Relaxed structures from a DFT study of Zr on W's site in WO3 (P21/c)

They can include metastable forms and reference structures, such as a clean host or a free molecule. Learned potentials proposed many of the starting structures, and made any amorphous part.

A periodic cell (O120W39Zr, charge -1, atomic moments summing to 0.8 μB), relaxed in r2SCAN:
160
Lattice="5.0934 -10.3897 7.7434 -10.3788 -5.1948 -7.7494 5.4774 -10.3897 -7.7316" pbc="T T T"
Zr -3.665 -14.403 -13.645
O -1.042 -16.563 -11.55
O -3.714 -14.727 -11.548
O -6.347 -11.343 -11.55
W 1.547 -14.192 -9.952
O -2.58 -12.802 -9.953
O 0.01 -18.403 -9.907
O -2.592 -17.991 -9.936
W -3.739 -14.188 -9.863
O -5.27 -13.194 -9.907
O 0.01 -13.199 -9.923
W -1.072 -21.98 -9.392
O -2.231 -20.586 -9.427
W -1.058 -16.798 -9.395
O 0.458 -15.799 -9.43
O -2.222 -15.402 -9.372
W -6.359 -11.595 -9.403
W -1.051 -11.597 -9.406
O -4.837 -10.596 -9.424
O 0.465 -10.594 -9.389
O -7.523 -10.2 -9.416
O -2.23 -10.212 -9.443
O -4.842 -15.79 -9.339
O 1.525 -19.163 -7.779
O 1.509 -13.961 -7.804
O -3.759 -13.919 -7.777
O -3.78 -8.77 -7.811
O -1.165 -22.388 -7.688
O -1.104 -17.225 -7.689
O 4.141 -12.059 -7.709
O -6.42 -12.022 -7.698
O -1.151 -12.017 -7.703
O -6.379 -6.876 -7.723
O -7.881 -5.528 -6.16
O -0.102 -20.529 -6.057
W 1.442 -19.583 -6.072
O -2.661 -15.757 -6.074
O 2.608 -15.772 -6.051
O 5.208 -15.384 -6.059
W -3.835 -14.379 -6.064
W 1.468 -14.341 -6.087
O -5.378 -10.177 -6.075
O 5.017 -10.227 -6.096
O -0.125 -10.146 -6.082
W 1.435 -9.195 -6.075
W -3.869 -9.149 -6.093
O 2.607 -20.978 -6.029
O -0.065 -15.368 -6.049
O -2.697 -10.562 -6.04
O 2.517 -10.626 -6.01
O -5.334 -5 -6.047
O 0.342 -23.048 -5.574
O -2.31 -18.348 -5.559
O 2.942 -13.18 -5.568
O -4.924 -12.775 -5.565
O 0.344 -12.764 -5.592
O -2.313 -7.978 -5.552
O -4.894 -7.578 -5.595
O 0.365 -7.566 -5.564
O 3.083 -23.56 -5.453
W -1.21 -22.144 -5.52
O 2.972 -18.377 -5.535
O 0.386 -17.961 -5.543
W -1.135 -16.958 -5.532
W 4.109 -16.969 -5.524
O -2.333 -13.154 -5.524
O 5.657 -12.803 -5.531
W -6.446 -11.772 -5.528
W 4.153 -11.757 -5.514
W -1.179 -11.749 -5.535
O -7.564 -8.071 -5.507
O 2.949 -7.982 -5.533
W -6.499 -6.599 -5.529
W -1.164 -6.58 -5.527
O -3.904 -14.646 -3.961
O 1.404 -19.823 -3.916
O 1.398 -14.608 -3.916
O 6.67 -14.633 -3.895
O -3.901 -9.417 -3.918
O 1.373 -9.412 -3.912
O -3.889 -4.222 -3.927
O 4.138 -21.702 -3.806
O 4.077 -16.556 -3.814
O -1.218 -16.543 -3.822
O -6.479 -11.363 -3.815
O 4.084 -11.377 -3.792
O -1.173 -11.327 -3.829
O -1.211 -6.166 -3.815
O -2.742 -12.798 -2.323
W 1.358 -19.398 -2.211
W 6.651 -19.397 -2.195
O -0.178 -18.396 -2.211
O 5.12 -18.391 -2.161
O -2.785 -17.991 -2.195
O 2.512 -18.003 -2.196
O 7.811 -17.999 -2.194
W -3.895 -14.195 -2.243
W 1.355 -14.198 -2.209
W 6.63 -14.189 -2.195
O -0.177 -13.202 -2.178
O 5.1 -13.195 -2.17
O 2.502 -12.803 -2.188
W -3.935 -9.006 -2.212
W 1.347 -9 -2.204
O -0.184 -8.004 -2.167
O -2.78 -7.609 -2.198
O 2.505 -7.605 -2.196
W 1.348 -3.808 -2.207
O -0.183 -2.819 -2.194
O -2.782 -2.409 -2.223
O -5.429 -13.201 -2.131
O 8.15 -20.598 -1.681
W -1.242 -16.817 -1.671
W 4.037 -16.798 -1.655
O -5.021 -15.805 -1.712
O 0.262 -15.8 -1.683
O 5.551 -15.79 -1.656
O -2.42 -15.394 -1.675
O 2.863 -15.409 -1.694
W -1.253 -11.606 -1.673
O -5.025 -10.597 -1.667
O 0.262 -10.594 -1.66
O -2.431 -10.22 -1.703
O 2.856 -10.208 -1.693
W -1.259 -6.405 -1.664
O 0.263 -5.404 -1.674
O -2.425 -5.01 -1.696
W 4.026 -11.599 -1.648
O -3.854 -13.938 -0.197
O 1.317 -13.972 -0.055
O 1.348 -8.734 -0.052
O 6.627 -19.159 -0.038
O 6.59 -13.929 -0.048
O -1.344 -12.027 0.032
O -1.331 -6.822 0.043
O 1.324 -3.564 -0.033
O 3.958 -17.21 0.05
O 3.929 -12.036 0.054
O 5.022 -10.178 1.648
O -0.261 -10.142 1.633
O 2.436 -15.757 1.691
O 7.686 -15.736 1.679
O 5.019 -15.356 1.689
W 1.247 -14.376 1.658
W 6.524 -14.336 1.662
O 2.414 -10.566 1.69
W 1.256 -9.154 1.653
O 2.399 -5.416 1.694
W 1.253 -3.997 1.67
O 2.797 -13.182 2.209
O 0.239 -12.731 2.155
O 5.469 -12.747 2.188
W -1.318 -11.764 2.222
W 3.914 -11.769 2.208
O 2.785 -7.983 2.218
O 0.177 -7.567 2.174
O 6.501 -14.61 3.83
O 1.199 -9.421 3.828
O 3.876 -11.342 3.912
W 3.847 -11.604 6.076

A periodic cell (O120W39Zr, charge +1, atomic moments summing to 0.8 μB), relaxed in r2SCAN:
160
Lattice="5.0934 -10.3897 7.7434 -10.3788 -5.1948 -7.7494 5.4774 -10.3897 -7.7316" pbc="T T T"
Zr -3.436 -14.29 -13.366
O -1.017 -16.565 -11.549
O -3.761 -14.841 -11.475
O -6.338 -11.265 -11.538
O -2.581 -18.006 -9.952
O -2.566 -12.822 -9.976
O 0.029 -18.403 -9.907
W 1.535 -14.215 -9.934
O -5.255 -13.175 -9.911
O 0.022 -13.191 -9.905
W -3.748 -14.164 -9.791
O -2.229 -10.224 -9.457
W -1.061 -21.986 -9.397
O -2.237 -20.605 -9.442
W -1.069 -16.813 -9.386
O 0.454 -15.797 -9.401
W -6.376 -11.563 -9.401
W -1.031 -11.578 -9.4
O -4.841 -10.58 -9.402
O 0.481 -10.579 -9.369
O -7.536 -10.186 -9.404
O -4.873 -15.785 -9.295
O -2.226 -15.421 -9.348
O 1.552 -19.163 -7.781
O 1.524 -13.973 -7.768
O -3.758 -13.905 -7.791
O -3.743 -8.757 -7.813
O -1.114 -22.402 -7.693
O -1.137 -17.281 -7.691
O -6.442 -12.019 -7.703
O -1.141 -12.01 -7.701
O 4.169 -11.963 -7.668
O -6.407 -6.879 -7.72
O 0.223 -25.066 -7.258
O -0.154 -15.406 -6.153
O -0.07 -20.539 -6.072
W 1.48 -19.571 -6.075
O -2.708 -15.793 -6.092
O 5.171 -15.32 -6.054
W -3.85 -14.406 -6.073
W 1.347 -14.432 -6.079
O 0.082 -10.254 -6.083
O -5.344 -10.182 -6.114
W -3.845 -9.121 -6.1
W 1.473 -9.103 -6.077
O -7.911 -5.541 -6.12
O -5.346 -4.981 -6.054
O 2.638 -20.972 -6.015
O 2.556 -15.794 -6.02
O -2.613 -10.523 -6.039
O 2.868 -10.46 -6.049
O 5.668 -12.635 -5.652
O -2.326 -13.168 -5.569
O -4.933 -12.771 -5.577
O 0.353 -12.814 -5.575
W -6.416 -11.724 -5.551
O -4.887 -7.582 -5.623
O 0.37 -7.601 -5.625
O 3.194 -23.517 -5.522
W -1.161 -22.099 -5.492
O -2.331 -18.388 -5.517
O 2.985 -18.369 -5.536
O 0.375 -17.969 -5.544
W -1.169 -17.02 -5.534
W 4.125 -16.95 -5.529
W 3.985 -11.897 -5.524
W -1.187 -11.773 -5.544
O -7.57 -8.066 -5.491
O -2.305 -7.974 -5.536
O 2.961 -7.909 -5.504
W -6.512 -6.598 -5.529
W -1.19 -6.554 -5.549
O 0.348 -23.085 -5.445
O 2.945 -13.291 -5.41
O -3.856 -14.61 -4.005
O 1.395 -19.823 -3.924
O 1.299 -14.664 -3.925
O 6.628 -14.585 -3.92
O -3.905 -9.421 -3.937
O 1.421 -9.414 -3.939
O -3.899 -4.204 -3.913
O 4.193 -21.674 -3.803
O 4.091 -16.552 -3.818
O -1.23 -16.535 -3.845
O -1.211 -11.385 -3.83
O 4.109 -11.368 -3.842
O -6.471 -11.318 -3.848
O -1.166 -6.171 -3.84
W -3.951 -14.23 -2.292
W 1.345 -19.39 -2.222
W 6.644 -19.373 -2.217
O -0.175 -18.383 -2.211
O 5.116 -18.387 -2.163
O -2.791 -18.005 -2.227
O 2.518 -18.01 -2.214
O 7.808 -17.988 -2.22
W 1.328 -14.213 -2.224
W 6.627 -14.194 -2.206
O -5.466 -13.215 -2.226
O -0.195 -13.2 -2.166
O 5.103 -13.188 -2.163
O 2.494 -12.83 -2.244
W -3.927 -9.01 -2.231
W 1.373 -8.997 -2.232
O -0.157 -8.002 -2.179
O -2.756 -7.621 -2.219
O 2.529 -7.598 -2.228
W 1.323 -3.807 -2.219
O -0.207 -2.829 -2.172
O -2.78 -2.412 -2.162
O -2.802 -12.849 -2.109
O -5.022 -15.839 -1.83
O 8.162 -20.583 -1.698
W -1.279 -16.81 -1.664
W 4.02 -16.792 -1.667
O 0.228 -15.79 -1.666
O 5.536 -15.782 -1.666
O -2.471 -15.418 -1.667
O 2.839 -15.416 -1.713
W -1.237 -11.597 -1.659
W 4.021 -11.61 -1.653
O -5.015 -10.606 -1.686
O 0.264 -10.58 -1.695
O -2.428 -10.229 -1.718
O 2.844 -10.222 -1.719
W -1.253 -6.417 -1.664
O 0.267 -5.41 -1.672
O -2.416 -5.021 -1.721
O -4.171 -14.105 -0.065
O 1.325 -13.979 -0.054
O 6.601 -13.934 -0.055
O 1.393 -8.715 -0.065
O 6.674 -19.13 -0.044
O 3.935 -17.206 0.04
O 3.886 -12.05 0.044
O -1.337 -6.809 0.045
O 1.323 -3.551 -0.047
O -1.269 -11.964 0.057
W 6.518 -14.362 1.647
O 5.001 -10.168 1.641
O -0.25 -10.076 1.638
W 1.34 -9.096 1.643
O 2.42 -15.775 1.716
O 7.696 -15.732 1.667
O 5.01 -15.374 1.651
W 1.233 -14.367 1.657
O 2.406 -10.565 1.68
O 2.377 -5.379 1.683
W 1.242 -3.959 1.658
O 0.19 -7.53 2.148
O 2.811 -13.217 2.2
O 0.299 -12.691 2.159
O 5.469 -12.746 2.161
W 3.909 -11.8 2.194
W -1.198 -11.637 2.213
O 2.787 -7.957 2.215
O 6.455 -14.619 3.818
O 1.195 -9.408 3.812
O 3.846 -11.38 3.898
W 3.811 -11.607 6.068

A periodic cell (O48W15Zr, charge +1, atomic moments summing to 0.9 μB), relaxed in r2SCAN:
64
Lattice="0 -10.3897 0 10.5708 0 0.0118 5.0934 -5.1948 7.7434" pbc="T T T"
O 9.278 -6.867 0.024
O 4.098 -1.665 0.012
O 9.156 -1.607 0.023
O 3.882 -6.787 0.097
O 2.607 -9.605 0.577
O 2.383 -10.669 1.374
O 7.658 -5.369 1.489
O 10.088 -10.157 1.638
O 5.025 -4.876 1.632
W 1.188 -3.942 1.647
W 6.563 -3.912 1.596
O 7.566 -10.585 1.734
O 4.915 -10.134 1.702
W 6.478 -9.151 1.666
O 2.392 -5.306 1.741
O 10.223 -4.891 1.667
Zr 11.645 -9.037 2.1
O 5.471 -7.492 2.148
O 10.717 -7.332 2.126
O 8.047 -2.797 2.146
O 2.765 -2.71 2.129
W 4.005 -11.796 2.203
W 9.199 -11.704 2.225
O 8.037 -7.969 2.164
W 3.94 -6.493 2.25
W 9.084 -6.493 2.173
O 10.723 -2.323 2.176
O 5.52 -2.353 2.267
O 2.832 -7.888 2.404
O 6.545 -4.339 3.706
O 6.423 -9.361 3.817
O 11.737 -4.131 3.818
O 3.817 -11.341 3.897
O 9.046 -6.111 3.879
O 9.103 -11.377 3.95
O 11.793 -9.67 3.965
O 3.995 -6.01 3.953
W 6.574 -3.992 5.404
W 6.406 -8.972 5.532
O 10.233 -8.018 5.474
O 7.615 -7.632 5.549
O 12.901 -7.606 5.465
W 11.683 -3.76 5.532
O 4.954 -13.257 5.579
O 10.149 -13.159 5.593
O 12.861 -12.764 5.563
O 4.903 -7.924 5.573
O 7.53 -12.886 5.664
W 11.912 -9.089 5.687
O 5.297 -10.58 6.023
O 7.852 -10.244 6.033
W 9.251 -6.577 6.024
O 10.598 -5.373 5.985
O 7.902 -5.109 5.964
O 13.177 -4.994 6.026
W 14.519 -11.778 6.051
W 9.085 -11.574 6.132
O 13.238 -10.222 6.141
W 14.395 -6.34 6.09
O 10.559 -10.55 6.18
O 5.335 -5.287 6.225
O 11.662 -8.606 7.635
O 11.635 -13.971 7.692
O 6.369 -8.753 7.676

A periodic cell (O48W15Zr, charge +2), relaxed in HSE06:
64
Lattice="0 -10.3897 0 10.5708 0 0.0118 5.0934 -5.1948 7.7434" pbc="T T T"
O 3.789 -6.781 0.049
O 4.16 -1.568 0.039
O 9.382 -6.753 0.057
O 2.862 -9.07 0.973
O 2.534 -10.347 1.451
O 10.117 -10.176 1.52
O 7.651 -5.336 1.524
W 6.536 -9.174 1.648
W 1.205 -3.98 1.64
O 5.01 -4.905 1.687
W 6.649 -3.849 1.656
O 7.623 -10.589 1.76
O 5.026 -10.184 1.82
O 2.358 -5.371 1.752
O 10.219 -4.885 1.792
O 5.471 -7.509 2.013
O 2.672 -2.614 1.979
O 8.054 -7.944 2.053
W 4.062 -6.394 2.084
O 8.016 -2.761 2.148
O 10.674 -2.353 2.094
W 3.973 -11.764 2.204
W 9.252 -11.666 2.181
Zr 11.544 -9.074 2.215
O 2.953 -8.215 2.176
W 9.099 -6.478 2.207
O 10.719 -7.321 2.251
O 5.418 -2.426 2.277
O 6.558 -4.362 3.719
O 6.496 -9.222 3.795
O 3.873 -6.246 3.81
O 11.783 -4.02 3.794
O 3.758 -11.448 3.905
O 9.189 -11.36 3.895
O 8.93 -6.171 3.904
O 11.67 -9.699 4.037
W 6.586 -4.003 5.407
W 6.393 -8.958 5.512
O 12.89 -7.698 5.497
W 11.683 -3.765 5.513
O 10.208 -13.102 5.599
O 7.593 -12.921 5.55
O 10.232 -7.98 5.559
O 4.9 -7.937 5.566
O 5.034 -13.244 5.709
O 12.93 -12.841 5.682
W 11.879 -9.136 5.746
O 7.606 -7.641 5.695
O 5.252 -10.553 5.894
O 7.813 -10.291 5.937
O 10.525 -5.322 5.874
O 13.117 -5.09 5.917
W 14.538 -11.796 6.078
W 9.052 -11.579 6.082
W 9.226 -6.564 6.058
W 14.354 -6.388 6.052
O 5.251 -5.317 6.064
O 7.83 -5.092 6.111
O 10.483 -10.525 6.226
O 13.173 -10.284 6.154
O 11.627 -14.102 7.672
O 6.31 -8.897 7.667
O 11.638 -8.635 7.695
O 14.217 -6.792 7.729

A periodic cell (O48W15Zr, charge +1, net moment 1 μB), relaxed in HSE06:
64
Lattice="0 -10.3897 0 10.5708 0 0.0118 5.0934 -5.1948 7.7434" pbc="T T T"
O 4.023 -1.628 0.042
O 3.786 -6.834 0.06
O 9.331 -6.773 0.098
O 9.19 -1.57 0.054
O 10.576 -9.461 0.495
O 5.007 -5.026 1.55
O 2.597 -10.638 1.653
W 6.53 -9.049 1.701
O 7.709 -5.311 1.664
W 6.464 -4.011 1.656
W 1.219 -3.851 1.697
O 8.039 -10.424 1.805
O 5.243 -10.29 1.751
O 2.399 -5.359 1.842
O 10.316 -4.89 1.766
O 5.454 -7.583 2.01
O 10.784 -2.177 1.99
W 9.061 -11.864 2.241
W 3.927 -11.776 2.235
Zr 11.941 -9.177 2.153
O 8.051 -7.881 2.213
W 3.85 -6.483 2.193
O 2.799 -2.817 2.214
O 5.475 -2.452 2.159
O 2.895 -7.995 2.307
O 10.724 -7.479 2.323
W 9.222 -6.513 2.273
O 8.025 -2.856 2.31
O 6.5 -9.334 3.824
O 6.42 -4.297 3.756
O 11.7 -4.071 3.847
O 9.266 -11.481 3.934
O 3.894 -11.401 3.934
O 3.996 -6.194 3.894
O 11.625 -9.686 4.039
O 9.082 -6.094 3.963
W 6.4 -3.848 5.441
O 7.591 -12.914 5.545
W 6.531 -9.069 5.542
O 12.913 -7.71 5.512
O 4.928 -13.212 5.568
O 12.938 -12.86 5.628
O 10.226 -7.96 5.588
O 7.629 -7.649 5.603
W 11.812 -3.862 5.571
O 10.248 -13.183 5.741
W 11.683 -8.991 5.709
O 4.94 -8.028 5.665
O 7.884 -10.319 5.927
O 13.172 -5.146 5.905
O 5.309 -10.572 6.029
O 5.3 -5.416 5.997
O 10.557 -5.344 6.048
W 9.157 -11.703 6.115
W 14.407 -11.596 6.136
O 13.176 -10.289 6.131
W 14.46 -6.511 6.075
W 9.079 -6.365 6.112
O 7.833 -5.051 6.131
O 10.519 -10.556 6.258
O 6.177 -14.096 7.723
O 11.808 -14.075 7.723
O 6.475 -8.854 7.724
O 11.724 -8.709 7.699

A periodic cell (O48W15Zr), relaxed in HSE06:
64
Lattice="0 -10.3897 0 10.5708 0 0.0118 5.0934 -5.1948 7.7434" pbc="T T T"
O 9.148 -1.553 0.048
O 3.916 -6.697 0.133
O 2.347 -9.525 0.405
O 2.305 -10.714 1.232
O 7.681 -5.308 1.64
W 6.563 -3.879 1.626
O 4.876 -10.094 1.697
W 6.446 -9.137 1.671
O 5.045 -4.876 1.712
O 10.259 -4.929 1.686
W 1.183 -3.933 1.657
O 7.544 -10.546 1.793
O 10.082 -10.163 1.758
O 2.42 -5.244 1.8
O 10.681 -7.426 1.899
Zr 11.769 -9.073 1.997
W 3.908 -11.729 2.141
O 7.992 -7.944 2.113
W 9.122 -6.539 2.124
O 7.954 -2.712 2.145
O 2.672 -2.647 2.108
O 5.391 -2.331 2.136
O 5.438 -7.501 2.161
O 10.638 -2.371 2.169
W 9.191 -11.668 2.263
W 3.95 -6.454 2.297
O 2.793 -7.784 2.448
O 6.401 -9.321 3.83
O 9.201 -6.269 3.838
O 6.486 -4.158 3.807
O 11.708 -4.106 3.836
O 3.814 -11.376 3.863
O 11.874 -9.634 3.943
O 9.089 -11.432 3.988
O 4.032 -6.005 3.994
W 6.409 -8.979 5.539
O 10.29 -8.05 5.481
O 12.947 -7.632 5.522
W 6.632 -4.032 5.514
W 11.689 -3.767 5.541
O 12.902 -12.813 5.561
W 11.945 -9.122 5.642
O 4.949 -7.904 5.625
O 7.67 -7.705 5.576
O 5.015 -13.241 5.72
O 10.189 -13.154 5.652
O 7.594 -12.946 5.815
O 7.967 -5.208 5.764
W 3.967 -11.793 6.009
O 5.285 -10.566 5.983
O 7.843 -10.287 6.022
W 9.304 -6.611 5.984
O 10.63 -5.39 5.964
O 13.188 -5.011 6.017
O 10.563 -10.555 6.127
O 13.242 -10.254 6.094
W 14.398 -6.341 6.115
W 9.093 -11.573 6.164
O 5.348 -5.31 6.227
O 11.635 -14.006 7.701
O 14.295 -11.973 7.728
O 6.366 -8.804 7.686
O 11.683 -8.707 7.651
O 9.199 -6.849 7.699

A periodic cell (O48W15Zr, charge -1, net moment 1 μB), relaxed in HSE06:
64
Lattice="0 -10.3897 0 10.5708 0 0.0118 5.0934 -5.1948 7.7434" pbc="T T T"
O 3.926 -6.798 0.025
O 9.223 -6.773 0.039
O 3.994 -1.627 0.012
O 9.235 -1.626 0.01
O 2.504 -10.676 1.611
O 10.146 -10.241 1.647
O 5.057 -4.965 1.65
O 5.023 -10.186 1.735
W 6.524 -9.215 1.669
O 2.431 -5.383 1.735
O 7.714 -5.31 1.675
O 10.305 -4.97 1.714
W 1.249 -4.016 1.664
W 6.525 -3.896 1.652
O 7.656 -10.591 1.775
Zr 11.788 -9.17 1.873
O 5.501 -7.555 2.12
O 10.679 -7.457 2.128
O 5.452 -2.367 2.096
W 3.846 -11.777 2.21
W 9.268 -11.76 2.216
O 8.031 -7.968 2.174
W 3.981 -6.568 2.214
W 9.126 -6.549 2.216
O 2.792 -2.847 2.206
O 8.044 -2.758 2.155
O 10.761 -2.414 2.159
O 2.88 -7.951 2.253
O 6.473 -9.366 3.841
O 6.465 -4.202 3.78
O 3.863 -11.42 3.928
O 9.238 -11.402 3.93
O 11.742 -9.509 3.934
O 3.966 -6.151 3.915
O 9.089 -6.172 3.928
O 11.76 -4.2 3.854
O 7.652 -12.826 5.445
W 6.451 -9.012 5.545
O 12.902 -7.635 5.524
W 6.485 -3.796 5.486
O 4.965 -13.19 5.639
O 10.238 -13.186 5.625
O 12.919 -12.842 5.582
W 11.731 -8.981 5.612
O 4.927 -8.005 5.593
O 10.206 -7.981 5.566
O 7.605 -7.634 5.59
W 11.752 -3.821 5.556
O 5.316 -10.577 6.034
O 7.912 -10.265 5.989
O 5.327 -5.374 6.036
O 10.588 -5.382 6.027
O 13.198 -5.073 6.008
W 9.136 -11.613 6.069
W 14.401 -11.599 6.083
O 10.594 -10.563 6.118
O 13.206 -10.242 6.057
W 9.116 -6.412 6.068
W 14.44 -6.41 6.066
O 7.902 -5.036 6.052
O 6.522 -13.928 7.554
O 11.704 -14.054 7.695
O 6.426 -8.835 7.698
O 11.706 -8.738 7.667

A periodic cell (O48W15Zr, charge -2), relaxed in HSE06:
64
Lattice="0 -10.3897 0 10.5708 0 0.0118 5.0934 -5.1948 7.7434" pbc="T T T"
O 3.951 -6.79 0.035
O 9.259 -6.798 0.031
O 4.009 -1.641 0.02
O 9.237 -1.64 0.023
O 2.492 -10.698 1.615
O 10.162 -10.244 1.643
Zr 1.236 -9.119 1.632
O 5.029 -10.182 1.732
W 6.531 -9.211 1.675
O 2.433 -5.391 1.736
O 7.729 -5.306 1.705
O 5.059 -4.973 1.695
O 10.317 -4.971 1.717
W 1.262 -4.012 1.672
W 6.532 -3.896 1.7
O 7.665 -10.586 1.773
O 5.509 -7.559 2.141
O 5.449 -2.365 2.137
W 3.837 -11.769 2.21
W 9.286 -11.749 2.224
O 2.888 -7.955 2.226
O 8.041 -7.971 2.167
O 10.691 -7.452 2.195
W 3.987 -6.57 2.224
W 9.148 -6.555 2.228
O 2.797 -2.861 2.22
O 8.059 -2.741 2.176
O 10.773 -2.415 2.169
O 6.485 -9.374 3.845
O 3.828 -11.364 3.916
O 9.25 -11.383 3.937
O 11.765 -9.457 3.895
O 3.944 -6.169 3.927
O 9.097 -6.18 3.936
O 6.495 -4.182 3.85
O 11.765 -4.207 3.859
O 4.901 -13.153 5.495
O 7.658 -12.794 5.482
W 6.456 -9.011 5.55
O 12.916 -7.64 5.549
W 6.453 -14.136 5.59
O 10.23 -13.194 5.625
O 12.894 -12.834 5.592
W 11.738 -9.001 5.567
O 4.942 -8.004 5.598
O 10.22 -7.991 5.564
O 7.618 -7.648 5.592
W 11.744 -3.824 5.562
O 5.327 -10.576 6.035
O 7.926 -10.253 6.01
O 5.313 -5.385 6.04
O 10.618 -5.39 6.035
O 7.937 -5.066 6.022
O 13.206 -5.062 6.026
W 9.136 -11.611 6.076
W 14.414 -11.61 6.075
O 10.609 -10.57 6.1
O 13.208 -10.252 6.061
W 9.125 -6.408 6.075
W 14.426 -6.415 6.079
O 6.421 -13.905 7.491
O 11.704 -14.042 7.702
O 6.434 -8.83 7.705
O 11.699 -8.759 7.715

A periodic cell (O48W15Zr, charge +2), relaxed in DD-RSH-CAM:
64
Lattice="0 -10.3897 0 10.5708 0 0.0118 5.0934 -5.1948 7.7434" pbc="T T T"
O 3.768 -6.727 0.041
O 9.385 -6.702 0.043
O 4.158 -1.515 0.03
O 2.909 -9.066 1.009
O 2.562 -10.318 1.51
O 10.161 -10.2 1.558
O 7.682 -5.294 1.557
W 1.209 -4.002 1.646
W 6.53 -9.195 1.651
O 5.043 -4.941 1.712
W 6.649 -3.833 1.662
O 7.659 -10.549 1.829
O 5.053 -10.221 1.845
O 2.384 -5.356 1.807
O 10.256 -4.917 1.828
O 2.65 -2.592 1.94
O 8.017 -7.908 2.014
O 5.438 -7.545 1.958
O 10.647 -2.385 2.033
O 2.94 -8.209 2.14
W 4.076 -6.401 2.078
O 7.987 -2.72 2.105
W 3.955 -11.78 2.19
W 9.27 -11.671 2.175
Zr 11.553 -9.06 2.232
O 10.671 -7.354 2.213
W 9.075 -6.483 2.206
O 5.384 -2.457 2.235
O 6.568 -4.318 3.717
O 6.473 -9.154 3.805
O 3.895 -6.303 3.794
O 11.766 -3.95 3.805
O 3.752 -11.509 3.885
O 9.226 -11.422 3.883
O 8.913 -6.21 3.896
O 11.628 -9.634 4.054
W 6.593 -4.003 5.404
W 6.4 -8.955 5.519
O 12.943 -7.758 5.542
W 11.691 -3.762 5.519
O 7.658 -12.98 5.57
O 4.956 -7.886 5.629
O 10.279 -7.91 5.589
O 5.101 -13.187 5.744
O 10.274 -13.044 5.662
O 12.985 -12.904 5.718
O 7.654 -7.7 5.733
W 11.882 -9.147 5.767
O 10.456 -5.259 5.842
O 13.059 -5.149 5.846
O 5.183 -10.502 5.851
O 7.754 -10.359 5.868
W 14.349 -6.379 6.039
O 5.192 -5.258 6.008
W 14.549 -11.797 6.079
W 9.045 -11.575 6.08
O 13.11 -10.347 6.125
W 9.23 -6.552 6.058
O 7.762 -5.148 6.091
O 10.416 -10.463 6.206
O 11.647 -14.179 7.683
O 6.329 -8.979 7.679
O 11.631 -8.674 7.7
O 14.207 -6.711 7.714

A periodic cell (O48W15Zr, charge +1, net moment 1 μB), relaxed in DD-RSH-CAM:
64
Lattice="0 -10.3897 0 10.5708 0 0.0118 5.0934 -5.1948 7.7434" pbc="T T T"
O 4.031 -1.557 0.038
O 9.182 -1.513 0.044
O 3.792 -6.763 0.051
O 9.337 -6.708 0.092
O 10.618 -9.516 0.496
O 5.058 -5.07 1.584
O 2.646 -10.594 1.705
W 6.532 -9.058 1.706
O 7.749 -5.265 1.717
W 6.473 -4.01 1.657
W 1.22 -3.853 1.702
O 5.289 -10.327 1.813
O 10.354 -4.918 1.825
O 8.084 -10.386 1.852
O 2.444 -5.307 1.894
O 5.416 -7.627 1.97
O 10.751 -2.202 1.953
Zr 11.943 -9.16 2.143
O 5.436 -2.492 2.104
W 9.057 -11.859 2.239
W 3.926 -11.777 2.236
O 2.852 -7.936 2.229
O 8.018 -7.842 2.156
W 3.855 -6.474 2.187
O 2.766 -2.775 2.166
O 10.68 -7.511 2.281
W 9.215 -6.517 2.27
O 7.981 -2.804 2.261
O 6.497 -9.257 3.84
O 6.417 -4.234 3.761
O 3.898 -11.472 3.933
O 9.27 -11.544 3.929
O 4.009 -6.262 3.883
O 11.699 -3.997 3.863
O 11.613 -9.621 4.029
O 9.077 -6.169 3.959
W 6.403 -3.845 5.447
O 12.956 -7.764 5.549
O 4.979 -13.166 5.612
O 7.636 -12.967 5.593
W 6.532 -9.07 5.55
O 10.279 -7.917 5.63
W 11.814 -3.864 5.581
O 12.983 -12.917 5.693
W 11.686 -8.993 5.708
O 4.987 -7.979 5.719
O 7.678 -7.708 5.668
O 10.294 -13.14 5.791
O 7.831 -10.374 5.881
O 13.117 -5.201 5.856
O 5.255 -10.525 5.99
O 5.235 -5.364 5.96
O 10.502 -5.298 6.001
W 9.152 -11.699 6.112
W 14.404 -11.592 6.136
O 13.13 -10.344 6.08
W 14.451 -6.507 6.074
W 9.076 -6.365 6.11
O 7.784 -5.111 6.077
O 10.469 -10.512 6.208
O 6.19 -14.17 7.72
O 11.798 -14.151 7.739
O 6.463 -8.919 7.741
O 11.733 -8.779 7.699

A periodic cell (O48W15Zr), relaxed in DD-RSH-CAM:
64
Lattice="0 -10.3897 0 10.5708 0 0.0118 5.0934 -5.1948 7.7434" pbc="T T T"
O 9.15 -1.489 0.034
O 3.912 -6.627 0.109
O 2.38 -9.595 0.453
O 2.344 -10.713 1.328
W 6.571 -3.873 1.623
O 4.912 -10.131 1.745
W 6.447 -9.154 1.674
O 7.723 -5.264 1.685
O 5.089 -4.906 1.736
W 1.198 -3.949 1.667
O 10.117 -10.194 1.783
O 2.454 -5.225 1.848
O 10.308 -4.967 1.751
O 7.577 -10.511 1.855
O 10.63 -7.467 1.875
Zr 11.78 -9.053 1.991
W 3.904 -11.75 2.148
O 7.959 -7.903 2.059
O 5.41 -7.53 2.099
W 9.11 -6.54 2.131
O 2.669 -2.654 2.088
O 7.936 -2.675 2.081
O 5.376 -2.356 2.089
O 10.626 -2.396 2.113
W 9.211 -11.677 2.252
W 3.963 -6.457 2.282
O 2.778 -7.753 2.383
O 6.393 -9.243 3.838
O 9.179 -6.328 3.84
O 6.477 -4.088 3.795
O 3.814 -11.437 3.86
O 11.846 -9.543 3.941
O 11.7 -4.044 3.852
O 9.112 -11.501 3.97
O 4.051 -6.075 3.977
W 6.411 -8.977 5.544
O 10.325 -7.99 5.542
W 6.624 -4.023 5.492
O 12.945 -12.867 5.619
W 11.939 -9.116 5.645
O 7.703 -7.754 5.634
O 12.992 -7.68 5.563
W 11.689 -3.766 5.551
O 10.239 -13.105 5.7
O 4.995 -7.86 5.681
O 7.893 -5.251 5.727
O 5.058 -13.184 5.761
O 7.638 -13 5.845
O 5.218 -10.511 5.936
O 10.561 -5.337 5.932
W 3.963 -11.783 6.016
O 7.784 -10.348 5.95
O 13.169 -10.31 6.045
W 9.286 -6.595 5.994
O 13.143 -5.068 5.954
W 9.085 -11.567 6.146
O 10.499 -10.499 6.075
W 14.398 -6.337 6.105
O 5.297 -5.248 6.181
O 11.639 -14.09 7.707
O 14.308 -11.893 7.726
O 6.375 -8.883 7.701
O 11.684 -8.762 7.653
O 9.187 -6.79 7.699
